Relaxed structures from a DFT study of interstitial Ni in ZrO2 (Pca21)

They can include metastable forms and reference structures, such as a clean host or a free molecule. Learned potentials proposed many of the starting structures, and made any amorphous part.

A periodic cell (NiO64Zr32, charge +2), relaxed in r2SCAN:
97
Lattice="10.5722 0 0 5.2861 -10.1442 0 5.2861 0 -10.1948" pbc="T T T"
Zr 10.682 -8.96 -10.165
Zr 8.039 -1.248 -10.166
Ni 13.804 -8.677 -9.964
O 19.933 -9.963 -8.896
O 14.685 -9.896 -8.927
O 11.998 -5.225 -8.938
O 17.3 -5.249 -8.941
O 9.368 -4.862 -8.931
O 14.635 -4.913 -8.93
O 6.685 -0.235 -8.866
O 12.052 -0.158 -8.919
O 13.823 -7.403 -8.584
O 16.623 -7.929 -8.384
O 8.645 -7.254 -8.393
O 6.006 -2.895 -8.377
O 11.287 -2.851 -8.389
O 8.645 -2.176 -8.377
O 13.933 -2.207 -8.38
O 11.238 -7.983 -8.34
Zr 10.403 -6.26 -7.657
Zr 15.728 -6.253 -7.679
Zr 7.778 -3.894 -7.655
Zr 18.384 -8.951 -7.612
Zr 13.041 -3.872 -7.638
Zr 5.109 -1.213 -7.638
Zr 10.423 -1.178 -7.645
Zr 12.951 -9.013 -7.511
O 14.405 -10.001 -6.359
O 6.496 -5.287 -6.407
O 11.787 -5.266 -6.383
O 9.142 -4.9 -6.382
O 14.435 -4.909 -6.402
O 11.771 -0.182 -6.378
O 9.128 -9.979 -6.325
O 6.458 -0.202 -6.322
O 15.084 -7.317 -5.959
O 9.864 -2.208 -5.852
O 7.201 -7.963 -5.8
O 12.459 -7.95 -5.785
O 9.841 -7.281 -5.836
O 7.218 -2.908 -5.827
O 12.5 -2.895 -5.826
O 4.558 -2.215 -5.822
Zr 15.991 -8.965 -5.131
Zr 8.096 -6.261 -5.108
Zr 13.373 -6.243 -5.114
Zr 5.438 -3.912 -5.142
Zr 10.718 -3.899 -5.111
Zr 8.086 -1.22 -5.085
Zr 13.366 -1.216 -5.088
Zr 10.694 -8.961 -5.05
O 6.695 -5.254 -3.851
O 14.627 -4.879 -3.851
O 9.342 -9.964 -3.752
O 14.647 -9.96 -3.822
O 11.988 -5.269 -3.841
O 9.342 -4.888 -3.837
O 6.712 -0.198 -3.821
O 11.975 -0.2 -3.843
O 5.993 -7.939 -3.307
O 8.655 -7.264 -3.281
O 13.957 -7.263 -3.322
O 5.998 -2.868 -3.312
O 11.283 -2.881 -3.287
O 3.359 -2.183 -3.255
O 8.652 -2.178 -3.27
O 11.292 -7.969 -3.241
Zr 7.72 -8.958 -2.652
Zr 13.097 -8.977 -2.604
Zr 10.432 -6.256 -2.563
Zr 5.126 -6.236 -2.578
Zr 7.77 -3.876 -2.608
Zr 13.043 -3.899 -2.59
Zr 5.154 -1.227 -2.557
Zr 10.428 -1.178 -2.541
O 14.432 -9.946 -1.265
O 11.831 -5.251 -1.29
O 6.526 -5.221 -1.31
O 3.896 -4.844 -1.295
O 9.194 -4.79 -1.313
O 6.536 -0.19 -1.294
O 1.204 -0.124 -1.266
O 9.041 -9.807 -1.159
O 12.615 -7.92 -0.77
O 7.234 -7.841 -0.769
O 1.929 -2.884 -0.758
O 7.218 -2.872 -0.753
O 4.636 -7.234 -0.738
O 9.936 -7.173 -0.702
O 9.897 -2.162 -0.702
O 4.573 -2.122 -0.721
Zr 8.094 -6.044 -0.071
Zr 10.988 -8.902 -0.02
Zr 13.426 -6.199 -0.014
Zr 10.758 -3.884 -0.017
Zr 5.449 -3.848 -0.019
Zr 8.115 -1.2 -0.009

A periodic cell (NiO64Zr32, charge +2, atomic moments summing to 1.9 μB), relaxed in r2SCAN:
97
Lattice="10.5722 0 0 5.2861 -10.1442 0 5.2861 0 -10.1948" pbc="T T T"
Zr 10.683 -8.938 -10.187
Zr 8.078 -1.278 -10.193
Ni 13.823 -8.608 -10.019
O 19.982 -9.972 -8.901
O 14.728 -9.921 -8.93
O 11.981 -5.211 -8.915
O 17.283 -5.241 -8.926
O 9.355 -4.868 -8.925
O 14.629 -4.878 -8.934
O 12.089 -0.174 -8.912
O 6.819 -0.09 -8.931
O 13.852 -7.31 -8.477
O 11.267 -7.942 -8.356
O 16.627 -7.94 -8.388
O 8.651 -7.259 -8.4
O 6.038 -2.838 -8.426
O 11.294 -2.848 -8.386
O 8.656 -2.186 -8.393
O 13.951 -2.198 -8.368
Zr 15.699 -6.265 -7.687
Zr 7.772 -3.89 -7.654
Zr 18.392 -8.942 -7.609
Zr 10.4 -6.252 -7.647
Zr 13.048 -3.857 -7.628
Zr 5.137 -1.198 -7.637
Zr 10.425 -1.185 -7.637
Zr 13.003 -8.938 -7.469
O 14.412 -9.995 -6.354
O 6.485 -5.278 -6.394
O 11.786 -5.262 -6.37
O 9.133 -4.89 -6.373
O 14.438 -4.896 -6.393
O 6.473 -0.178 -6.351
O 11.781 -0.183 -6.378
O 9.141 -9.972 -6.342
O 15.083 -7.314 -5.936
O 7.206 -7.961 -5.81
O 12.454 -7.941 -5.752
O 9.836 -7.274 -5.836
O 7.203 -2.89 -5.844
O 12.497 -2.893 -5.819
O 4.563 -2.207 -5.844
O 9.854 -2.207 -5.844
Zr 10.686 -8.958 -5.061
Zr 15.998 -8.963 -5.13
Zr 8.079 -6.254 -5.107
Zr 13.378 -6.227 -5.107
Zr 5.439 -3.902 -5.125
Zr 10.714 -3.897 -5.106
Zr 8.081 -1.216 -5.087
Zr 13.368 -1.206 -5.103
O 9.325 -9.969 -3.798
O 14.641 -9.962 -3.826
O 6.697 -5.252 -3.834
O 11.969 -5.287 -3.824
O 9.342 -4.896 -3.83
O 14.628 -4.886 -3.843
O 6.7 -0.19 -3.83
O 11.973 -0.206 -3.843
O 5.988 -7.944 -3.325
O 8.652 -7.271 -3.287
O 13.945 -7.264 -3.316
O 5.999 -2.861 -3.301
O 11.277 -2.889 -3.283
O 3.356 -2.198 -3.276
O 8.647 -2.183 -3.277
O 11.269 -7.981 -3.225
Zr 7.722 -8.967 -2.65
Zr 13.093 -8.975 -2.604
Zr 5.121 -6.251 -2.564
Zr 10.408 -6.266 -2.568
Zr 7.758 -3.867 -2.588
Zr 13.04 -3.904 -2.588
Zr 5.127 -1.194 -2.566
Zr 10.428 -1.178 -2.552
O 14.448 -9.944 -1.269
O 11.783 -5.29 -1.273
O 6.489 -5.204 -1.293
O 3.862 -4.859 -1.288
O 9.174 -4.855 -1.307
O 6.574 -0.238 -1.295
O 1.22 -0.136 -1.27
O 9.103 -9.9 -1.237
O 12.576 -7.931 -0.775
O 7.165 -7.809 -0.824
O 1.936 -2.907 -0.765
O 4.589 -7.233 -0.742
O 7.246 -2.902 -0.72
O 9.899 -2.182 -0.73
O 4.59 -2.15 -0.737
O 9.817 -7.318 -0.622
Zr 11.026 -8.991 -0.005
Zr 13.4 -6.211 -0.009
Zr 8.041 -6.028 -0.041
Zr 10.751 -3.893 -0.02
Zr 5.432 -3.848 -0.007
Zr 8.146 -1.22 -0.012

A periodic cell (NiO64Zr32, charge +4), relaxed in r2SCAN:
97
Lattice="10.5722 0 0 5.2861 -10.1442 0 5.2861 0 -10.1948" pbc="T T T"
Zr 13.466 -1.257 -10.189
Zr 10.695 -8.936 -10.126
Ni 13.838 -8.709 -9.965
O 12.557 -9.812 -9.139
O 14.955 -9.835 -8.972
O 20.174 -10.095 -8.85
O 11.973 -5.217 -8.911
O 17.3 -5.184 -8.921
O 9.353 -4.853 -8.917
O 14.638 -4.937 -8.929
O 12.24 -0.118 -8.895
O 13.829 -7.393 -8.623
O 6.115 -2.694 -8.562
O 8.689 -7.311 -8.469
O 16.715 -7.865 -8.423
O 11.309 -2.828 -8.427
O 13.969 -2.29 -8.379
O 8.662 -2.143 -8.419
O 11.267 -7.928 -8.261
Zr 15.733 -6.267 -7.693
Zr 7.786 -3.864 -7.664
Zr 10.369 -6.261 -7.64
Zr 13.016 -3.891 -7.61
Zr 10.436 -1.193 -7.643
Zr 18.425 -8.912 -7.539
Zr 5.073 -1.336 -7.482
Zr 13.055 -8.768 -7.273
O 6.453 -0.126 -6.461
O 14.385 -10.058 -6.369
O 6.464 -5.296 -6.395
O 11.757 -5.288 -6.357
O 9.086 -4.911 -6.365
O 14.435 -4.932 -6.383
O 11.729 -0.179 -6.362
O 9.07 -10.039 -6.269
O 14.854 -7.473 -6.147
O 9.723 -7.35 -5.877
O 7.08 -2.847 -5.94
O 9.791 -2.265 -5.914
O 17.657 -7.931 -5.824
O 12.442 -2.908 -5.841
O 4.476 -2.268 -5.762
O 12.338 -7.914 -5.612
Zr 15.942 -8.986 -5.132
Zr 8.052 -6.269 -5.092
Zr 13.349 -6.205 -5.073
Zr 5.42 -3.963 -5.106
Zr 10.669 -3.906 -5.107
Zr 8.047 -1.249 -5.119
Zr 10.609 -8.996 -5.041
Zr 13.283 -1.253 -5.039
O 6.653 -0.233 -3.881
O 14.596 -9.986 -3.836
O 6.669 -5.26 -3.831
O 11.925 -5.316 -3.812
O 9.32 -4.93 -3.832
O 14.586 -4.901 -3.836
O 11.914 -0.202 -3.84
O 9.281 -9.997 -3.723
O 13.959 -7.298 -3.359
O 5.972 -7.944 -3.319
O 8.627 -7.302 -3.285
O 5.991 -2.894 -3.313
O 11.271 -2.882 -3.331
O 8.627 -2.23 -3.348
O 11.219 -8.037 -3.183
O 3.327 -2.212 -3.229
Zr 7.68 -8.99 -2.652
Zr 13.076 -9.009 -2.636
Zr 5.096 -6.262 -2.554
Zr 10.402 -6.294 -2.595
Zr 7.766 -3.887 -2.584
Zr 13.004 -3.926 -2.59
Zr 5.146 -1.251 -2.58
Zr 10.39 -1.187 -2.551
O 11.751 -5.33 -1.263
O 6.495 -5.24 -1.292
O 3.853 -4.868 -1.289
O 9.18 -4.918 -1.312
O 6.567 -0.262 -1.307
O 1.156 -0.172 -1.256
O 14.419 -9.951 -1.244
O 9.001 -9.853 -1.152
O 12.625 -7.893 -0.845
O 12.471 -2.944 -0.811
O 9.851 -2.252 -0.805
O 7.255 -7.869 -0.747
O 4.654 -7.233 -0.729
O 7.228 -2.915 -0.744
O 4.559 -2.141 -0.744
O 9.761 -7.449 -0.555
Zr 11.153 -8.98 -0.002
Zr 13.408 -6.202 -0.004
Zr 8.026 -6.018 -0.04
Zr 5.432 -3.856 -0.015
Zr 10.738 -3.907 -0.033
Zr 2.764 -1.357 -0.016

A periodic cell (NiO64Zr32, charge +4, atomic moments summing to 1.8 μB), relaxed in r2SCAN:
97
Lattice="10.5722 0 0 5.2861 -10.1442 0 5.2861 0 -10.1948" pbc="T T T"
Zr 8.041 -1.32 -10.181
Zr 13.434 -1.236 -10.187
Ni 13.767 -8.715 -9.934
O 12.329 -9.975 -9.027
O 14.858 -9.771 -8.874
O 11.976 -5.207 -8.904
O 17.316 -5.194 -8.912
O 14.642 -4.927 -8.915
O 9.345 -4.825 -8.91
O 12.151 -0.139 -8.895
O 20.083 -10.007 -8.843
O 13.686 -7.389 -8.585
O 6.095 -2.734 -8.505
O 16.738 -7.847 -8.42
O 8.761 -7.317 -8.429
O 11.31 -2.836 -8.399
O 13.963 -2.239 -8.372
O 8.664 -2.131 -8.386
O 11.212 -7.874 -8.33
Zr 15.742 -6.246 -7.666
Zr 18.404 -8.96 -7.56
Zr 10.367 -6.124 -7.603
Zr 13.045 -3.869 -7.609
Zr 7.774 -3.846 -7.649
Zr 10.446 -1.188 -7.636
Zr 5.099 -1.264 -7.539
Zr 13.092 -8.919 -7.306
O 6.475 -5.282 -6.387
O 9.104 -4.882 -6.353
O 14.445 -4.927 -6.378
O 11.762 -0.172 -6.362
O 6.462 -0.142 -6.393
O 14.418 -10.067 -6.309
O 9.102 -10 -6.27
O 11.779 -5.255 -6.344
O 14.948 -7.446 -6.099
O 9.797 -7.294 -5.861
O 7.141 -2.866 -5.884
O 9.834 -2.25 -5.877
O 17.718 -7.938 -5.815
O 12.48 -2.896 -5.823
O 4.525 -2.24 -5.815
O 12.394 -7.929 -5.685
Zr 15.985 -8.97 -5.105
Zr 8.079 -6.272 -5.081
Zr 13.367 -6.223 -5.079
Zr 5.428 -3.93 -5.101
Zr 10.701 -3.89 -5.068
Zr 8.07 -1.258 -5.063
Zr 10.645 -8.961 -5.03
Zr 13.333 -1.237 -5.043
O 14.63 -9.978 -3.806
O 6.686 -5.257 -3.832
O 11.964 -5.306 -3.804
O 9.337 -4.919 -3.813
O 14.614 -4.9 -3.831
O 6.685 -0.212 -3.844
O 11.958 -0.201 -3.834
O 9.321 -9.985 -3.72
O 13.976 -7.293 -3.352
O 6.002 -7.943 -3.307
O 8.65 -7.293 -3.279
O 6.005 -2.874 -3.305
O 11.294 -2.882 -3.3
O 8.654 -2.221 -3.303
O 11.259 -8.007 -3.195
O 3.361 -2.21 -3.244
Zr 7.721 -8.987 -2.635
Zr 13.089 -8.991 -2.615
Zr 5.119 -6.256 -2.555
Zr 7.769 -3.889 -2.586
Zr 13.035 -3.918 -2.584
Zr 10.415 -6.289 -2.549
Zr 5.153 -1.23 -2.547
Zr 10.417 -1.192 -2.545
O 11.795 -5.298 -1.257
O 6.514 -5.23 -1.289
O 3.876 -4.861 -1.277
O 9.188 -4.853 -1.295
O 1.184 -0.166 -1.274
O 6.556 -0.218 -1.284
O 14.428 -9.953 -1.243
O 9.033 -9.849 -1.127
O 12.614 -7.902 -0.804
O 12.486 -2.917 -0.791
O 9.873 -2.207 -0.751
O 7.221 -7.87 -0.749
O 4.631 -7.236 -0.74
O 7.225 -2.89 -0.744
O 4.569 -2.13 -0.712
O 9.81 -7.317 -0.602
Zr 5.384 -8.975 -0.015
Zr 11.062 -8.932 -0.004
Zr 13.416 -6.198 -0.008
Zr 8.047 -6.026 -0.049
Zr 10.751 -3.895 -0.021
Zr 5.448 -3.842 -0.013

A periodic cell (NiO64Zr32), relaxed in r2SCAN:
97
Lattice="10.5722 0 0 5.2861 -10.1442 0 5.2861 0 -10.1948" pbc="T T T"
Zr 13.371 -6.288 -10.188
O 19.899 -10.019 -9.001
O 6.711 -0.187 -8.959
O 11.941 -0.23 -8.951
O 14.619 -9.965 -8.944
O 17.292 -5.287 -8.924
O 12.022 -5.223 -8.915
O 9.354 -4.892 -8.923
O 14.652 -4.888 -8.92
O 11.408 -7.798 -8.561
O 16.539 -7.951 -8.413
O 13.948 -7.274 -8.37
O 6.017 -2.9 -8.405
O 11.278 -2.896 -8.362
O 8.637 -2.2 -8.386
O 13.934 -2.193 -8.383
O 8.669 -7.283 -8.33
Zr 18.185 -8.978 -7.669
Zr 15.69 -6.247 -7.656
Zr 7.763 -3.901 -7.661
Zr 13.075 -3.871 -7.654
Zr 5.16 -1.213 -7.664
Zr 10.388 -1.197 -7.672
Zr 13.029 -8.98 -7.648
Ni 10.116 -8.7 -7.626
Zr 10.439 -6.157 -7.602
O 9.198 -9.897 -6.432
O 14.458 -9.948 -6.391
O 6.515 -5.269 -6.38
O 11.825 -5.237 -6.353
O 14.449 -4.878 -6.371
O 9.167 -4.844 -6.373
O 11.792 -0.206 -6.385
O 6.595 -0.308 -6.338
O 7.213 -7.965 -5.838
O 12.545 -7.959 -5.834
O 15.168 -7.251 -5.821
O 7.235 -2.92 -5.821
O 12.519 -2.873 -5.813
O 4.585 -2.188 -5.839
O 9.878 -2.186 -5.823
O 9.904 -7.144 -5.674
Zr 10.793 -8.96 -5.111
Zr 16.009 -8.969 -5.106
Zr 8.103 -6.256 -5.104
Zr 13.399 -6.251 -5.1
Zr 5.467 -3.896 -5.108
Zr 10.744 -3.881 -5.086
Zr 8.111 -1.202 -5.111
Zr 13.4 -1.181 -5.121
O 9.366 -9.966 -3.858
O 12.003 -0.203 -3.855
O 14.645 -9.974 -3.842
O 6.711 -5.271 -3.817
O 12.009 -5.264 -3.821
O 9.348 -4.867 -3.811
O 14.653 -4.891 -3.822
O 6.727 -0.182 -3.822
O 5.989 -7.978 -3.281
O 11.301 -7.953 -3.26
O 8.625 -7.26 -3.27
O 13.937 -7.271 -3.29
O 6.002 -2.89 -3.283
O 11.291 -2.901 -3.27
O 3.352 -2.196 -3.299
O 8.637 -2.205 -3.268
Zr 7.779 -8.974 -2.598
Zr 13.061 -8.961 -2.559
Zr 5.133 -6.268 -2.56
Zr 10.403 -6.262 -2.571
Zr 7.771 -3.907 -2.551
Zr 13.068 -3.904 -2.555
Zr 5.133 -1.189 -2.581
Zr 10.407 -1.206 -2.58
O 9.153 -9.974 -1.306
O 14.444 -9.982 -1.316
O 6.496 -5.281 -1.263
O 11.793 -5.284 -1.279
O 3.862 -4.91 -1.272
O 9.136 -4.912 -1.265
O 1.239 -0.226 -1.314
O 6.509 -0.205 -1.291
O 7.235 -7.975 -0.79
O 4.562 -7.3 -0.755
O 12.513 -7.986 -0.707
O 9.86 -7.275 -0.741
O 1.942 -2.906 -0.734
O 7.218 -2.905 -0.724
O 4.581 -2.203 -0.748
O 9.862 -2.215 -0.748
Zr 5.478 -8.996 -0.095
Zr 10.708 -8.985 -0.044
Zr 13.39 -6.284 -0.004
Zr 5.455 -3.894 -0.008
Zr 10.737 -3.913 -0.026
Zr 2.811 -1.199 -0.03
Zr 8.092 -1.199 -0.035

A periodic cell (NiO64Zr32, charge -2), relaxed in r2SCAN:
97
Lattice="10.5722 0 0 5.2861 -10.1442 0 5.2861 0 -10.1948" pbc="T T T"
Zr 10.737 -3.874 -10.166
Zr 15.996 -3.907 -10.184
Zr 13.291 -6.395 -10.073
O 14.625 -9.974 -8.971
O 19.917 -9.968 -8.996
O 6.697 -0.196 -9.004
O 11.657 -7.594 -8.93
O 17.302 -5.281 -8.913
O 12.057 -5.123 -8.89
O 9.359 -4.895 -8.925
O 14.67 -4.913 -8.892
O 11.983 -0.219 -8.937
O 16.599 -7.964 -8.379
O 8.684 -7.278 -8.366
O 6.006 -2.89 -8.369
O 8.635 -2.198 -8.385
O 13.949 -2.193 -8.421
O 14.004 -7.289 -8.286
O 11.279 -2.858 -8.338
Ni 10.192 -8.522 -7.93
Zr 7.765 -3.885 -7.664
Zr 10.382 -1.158 -7.673
Zr 18.312 -9.009 -7.602
Zr 12.879 -8.948 -7.624
Zr 15.723 -6.273 -7.647
Zr 10.47 -6.203 -7.568
Zr 13.111 -3.853 -7.643
Zr 5.135 -1.133 -7.643
O 14.428 -9.943 -6.405
O 6.543 -5.289 -6.363
O 14.467 -4.892 -6.36
O 9.192 -4.828 -6.373
O 11.755 -0.21 -6.384
O 11.858 -5.264 -6.336
O 6.605 -0.379 -6.332
O 3.767 -0.006 -6.328
O 7.261 -7.99 -5.79
O 12.545 -7.974 -5.776
O 15.191 -7.237 -5.785
O 7.261 -2.955 -5.792
O 12.502 -2.922 -5.818
O 4.579 -2.265 -5.824
O 9.886 -2.181 -5.8
O 9.903 -7.078 -5.618
Zr 10.707 -8.958 -5.256
Zr 15.99 -8.98 -5.136
Zr 13.403 -6.25 -5.091
Zr 8.108 -6.238 -5.087
Zr 5.475 -3.905 -5.097
Zr 10.733 -3.909 -5.092
Zr 13.348 -1.267 -5.064
Zr 8.107 -1.202 -5.115
O 9.35 -9.975 -3.868
O 14.616 -9.968 -3.858
O 11.955 -0.222 -3.872
O 6.714 -5.281 -3.781
O 11.996 -5.269 -3.802
O 9.342 -4.857 -3.783
O 14.644 -4.891 -3.81
O 6.694 -0.187 -3.841
O 5.965 -7.995 -3.309
O 11.266 -7.956 -3.253
O 8.623 -7.255 -3.276
O 13.92 -7.262 -3.281
O 5.993 -2.895 -3.265
O 11.295 -2.89 -3.284
O 3.351 -2.205 -3.236
O 8.623 -2.207 -3.248
Zr 7.794 -8.999 -2.672
Zr 13.013 -8.951 -2.593
Zr 5.137 -6.277 -2.558
Zr 5.142 -1.171 -2.591
Zr 10.383 -1.206 -2.595
Zr 10.373 -6.285 -2.533
Zr 7.766 -3.92 -2.5
Zr 13.045 -3.916 -2.529
O 1.269 -0.257 -1.355
O 9.165 -9.963 -1.324
O 14.445 -9.972 -1.339
O 11.764 -5.273 -1.261
O 3.84 -4.907 -1.268
O 6.513 -0.195 -1.29
O 6.449 -5.267 -1.228
O 9.094 -4.928 -1.225
O 7.258 -7.97 -0.969
O 4.54 -7.3 -0.798
O 9.87 -2.211 -0.757
O 12.505 -7.965 -0.732
O 9.846 -7.279 -0.678
O 1.942 -2.918 -0.706
O 7.217 -2.872 -0.715
O 4.593 -2.189 -0.733
Zr 5.538 -8.965 -0.18
Zr 10.731 -8.977 -0.006
Zr 13.39 -6.275 -0.006
Zr 2.824 -1.189 -0.045
Zr 8.103 -1.171 -0.037

A periodic cell (NiO64Zr32, charge -1, atomic moments summing to 0.8 μB), relaxed in r2SCAN:
97
Lattice="10.5722 0 0 5.2861 -10.1442 0 5.2861 0 -10.1948" pbc="T T T"
Zr 10.74 -3.879 -10.182
Zr 13.324 -6.343 -10.126
O 14.614 -9.969 -8.955
O 19.913 -9.979 -8.98
O 6.699 -0.19 -8.983
O 17.3 -5.288 -8.913
O 12.048 -5.153 -8.9
O 9.36 -4.897 -8.924
O 14.665 -4.899 -8.901
O 11.958 -0.224 -8.942
O 11.546 -7.664 -8.789
O 16.566 -7.961 -8.396
O 6.009 -2.897 -8.378
O 8.632 -2.2 -8.384
O 13.94 -2.187 -8.399
O 8.681 -7.292 -8.34
O 13.981 -7.281 -8.335
O 11.276 -2.871 -8.346
Ni 10.174 -8.576 -7.823
Zr 7.764 -3.893 -7.659
Zr 5.15 -1.167 -7.65
Zr 10.377 -1.176 -7.672
Zr 12.937 -8.961 -7.625
Zr 18.229 -8.998 -7.64
Zr 15.704 -6.262 -7.649
Zr 10.461 -6.17 -7.591
Zr 13.094 -3.854 -7.643
O 9.117 -10.018 -6.382
O 14.442 -9.943 -6.394
O 6.531 -5.281 -6.368
O 14.46 -4.882 -6.363
O 9.186 -4.835 -6.37
O 11.772 -0.21 -6.387
O 11.84 -5.251 -6.34
O 6.608 -0.364 -6.324
O 7.222 -7.978 -5.82
O 12.548 -7.959 -5.808
O 15.177 -7.242 -5.801
O 7.252 -2.945 -5.8
O 12.512 -2.897 -5.809
O 4.582 -2.226 -5.832
O 9.884 -2.182 -5.808
O 9.884 -7.143 -5.692
Zr 10.764 -8.97 -5.185
Zr 15.994 -8.974 -5.121
Zr 8.108 -6.255 -5.103
Zr 13.402 -6.247 -5.091
Zr 5.473 -3.9 -5.1
Zr 10.741 -3.891 -5.085
Zr 8.113 -1.205 -5.106
Zr 13.379 -1.215 -5.1
O 9.36 -9.976 -3.865
O 11.977 -0.215 -3.866
O 14.63 -9.973 -3.843
O 6.715 -5.28 -3.797
O 12.003 -5.266 -3.807
O 9.35 -4.873 -3.796
O 14.649 -4.891 -3.814
O 6.714 -0.188 -3.824
O 5.977 -7.988 -3.295
O 11.287 -7.952 -3.27
O 8.632 -7.267 -3.29
O 13.928 -7.267 -3.284
O 5.998 -2.895 -3.273
O 11.289 -2.9 -3.268
O 3.351 -2.2 -3.266
O 8.634 -2.215 -3.256
Zr 7.792 -8.991 -2.643
Zr 13.037 -8.957 -2.571
Zr 5.136 -6.273 -2.56
Zr 5.139 -1.182 -2.584
Zr 10.395 -1.208 -2.584
Zr 10.39 -6.281 -2.546
Zr 7.768 -3.919 -2.523
Zr 13.057 -3.906 -2.54
O 9.158 -9.968 -1.315
O 14.443 -9.981 -1.322
O 11.777 -5.28 -1.265
O 3.85 -4.907 -1.268
O 1.256 -0.245 -1.338
O 6.509 -0.198 -1.287
O 6.468 -5.275 -1.24
O 9.106 -4.928 -1.237
O 7.251 -7.973 -0.898
O 4.544 -7.301 -0.784
O 12.505 -7.973 -0.72
O 9.851 -7.279 -0.713
O 1.944 -2.914 -0.713
O 7.217 -2.882 -0.722
O 4.586 -2.193 -0.738
O 9.866 -2.215 -0.747
Zr 5.512 -8.975 -0.148
Zr 10.712 -8.983 -0.025
Zr 13.388 -6.277 -0.007
Zr 10.724 -3.911 -0.002
Zr 2.814 -1.192 -0.037
Zr 8.099 -1.186 -0.031

A periodic cell (NiO64Zr32, charge +1, atomic moments summing to 1 μB), relaxed in r2SCAN:
97
Lattice="10.5722 0 0 5.2861 -10.1442 0 5.2861 0 -10.1948" pbc="T T T"
O 9.337 -4.832 -8.958
O 14.633 -9.956 -8.926
O 19.966 -9.903 -8.895
O 17.275 -5.269 -8.936
O 12.013 -5.218 -8.949
O 14.637 -4.869 -8.939
O 6.716 -0.151 -8.926
O 11.955 -0.221 -8.943
O 11.357 -7.823 -8.488
O 16.507 -7.942 -8.421
O 13.921 -7.255 -8.385
O 8.611 -7.227 -8.354
O 6.006 -2.892 -8.4
O 11.281 -2.894 -8.379
O 8.619 -2.179 -8.363
O 13.934 -2.161 -8.378
Zr 18.132 -8.958 -7.658
Zr 15.68 -6.228 -7.667
Zr 10.438 -6.083 -7.7
Zr 7.756 -3.893 -7.668
Zr 13.074 -3.864 -7.665
Zr 10.391 -1.205 -7.667
Zr 13.077 -8.966 -7.641
Zr 5.162 -1.224 -7.633
Ni 9.991 -8.623 -7.452
O 9.127 -9.962 -6.379
O 14.437 -9.965 -6.369
O 6.516 -5.274 -6.39
O 11.812 -5.243 -6.382
O 9.171 -4.887 -6.391
O 14.442 -4.885 -6.387
O 11.753 -0.194 -6.372
O 6.557 -0.272 -6.327
O 9.914 -7.325 -5.924
O 7.185 -7.958 -5.834
O 12.537 -7.98 -5.821
O 15.155 -7.267 -5.845
O 7.232 -2.92 -5.826
O 12.518 -2.878 -5.832
O 4.587 -2.208 -5.832
O 9.871 -2.205 -5.83
Zr 15.991 -8.969 -5.082
Zr 8.105 -6.274 -5.14
Zr 13.396 -6.268 -5.112
Zr 5.46 -3.91 -5.11
Zr 10.753 -3.883 -5.097
Zr 8.113 -1.218 -5.105
Zr 13.386 -1.199 -5.101
Zr 10.818 -9.018 -5.025
O 9.366 -4.913 -3.852
O 9.382 -9.997 -3.819
O 14.654 -9.988 -3.809
O 6.732 -5.294 -3.848
O 12.012 -5.276 -3.834
O 14.655 -4.909 -3.837
O 6.749 -0.21 -3.795
O 12.015 -0.202 -3.838
O 8.681 -7.304 -3.359
O 6.005 -7.982 -3.263
O 11.322 -7.962 -3.26
O 13.951 -7.288 -3.297
O 6.007 -2.913 -3.279
O 11.296 -2.906 -3.277
O 3.365 -2.215 -3.289
O 8.662 -2.225 -3.276
Zr 7.795 -8.977 -2.589
Zr 5.138 -6.268 -2.566
Zr 10.421 -6.261 -2.571
Zr 7.783 -3.918 -2.58
Zr 13.076 -3.912 -2.563
Zr 5.141 -1.217 -2.55
Zr 10.424 -1.215 -2.559
Zr 13.084 -8.97 -2.533
O 9.151 -9.971 -1.283
O 14.457 -9.974 -1.261
O 6.521 -5.267 -1.291
O 11.805 -5.281 -1.289
O 3.88 -4.9 -1.291
O 9.16 -4.898 -1.295
O 1.245 -0.215 -1.297
O 6.516 -0.202 -1.279
O 7.236 -7.957 -0.779
O 9.854 -7.274 -0.765
O 12.509 -7.977 -0.712
O 4.571 -7.279 -0.747
O 1.948 -2.898 -0.735
O 7.232 -2.876 -0.749
O 4.58 -2.187 -0.726
O 9.873 -2.196 -0.725
Zr 5.493 -8.974 -0.092
Zr 10.707 -8.985 -0.05
Zr 8.099 -6.265 -0.019
Zr 13.379 -6.272 -0.017
Zr 5.466 -3.879 -0.044
Zr 10.75 -3.905 -0.034
Zr 2.799 -1.19 -0.006
Zr 8.097 -1.201 -0.01
